Relaxed structures: Cr2PAs

Hydrostatic pressure was applied to Cr2PAs. The atoms and the lattice relaxed at each pressure.

Cr2PAs (P-6m2), at 1.5 GPa, spin-polarized, relaxed in PBE (VASP):
{"group": "P-6m2", "cell": {"a": 3.5, "c": 5.546}, "sites": [["As", "1d", "1/3", "2/3", 0.5], ["Cr", "2i", "2/3", "1/3", 0.2375], ["P", "1a", 0, 0, 0]]}

Cr2PAs (P-6m2), at 3 GPa, spin-polarized, relaxed in PBE (VASP):
{"group": "P-6m2", "cell": {"a": 3.481, "c": 5.529}, "sites": [["As", "1d", "1/3", "2/3", 0.5], ["Cr", "2i", "2/3", "1/3", 0.2373], ["P", "1a", 0, 0, 0]]}

Cr2PAs (P-6m2), at 4.5 GPa, spin-polarized, relaxed in PBE (VASP):
{"group": "P-6m2", "cell": {"a": 3.463, "c": 5.513}, "sites": [["As", "1d", "1/3", "2/3", 0.5], ["Cr", "2i", "2/3", "1/3", 0.2373], ["P", "1a", 0, 0, 0]]}

Cr2PAs (P-6m2), at 6 GPa, spin-polarized, relaxed in PBE (VASP):
{"group": "P-6m2", "cell": {"a": 3.445, "c": 5.501}, "sites": [["As", "1d", "1/3", "2/3", 0.5], ["Cr", "2i", "2/3", "1/3", 0.2374], ["P", "1a", 0, 0, 0]]}
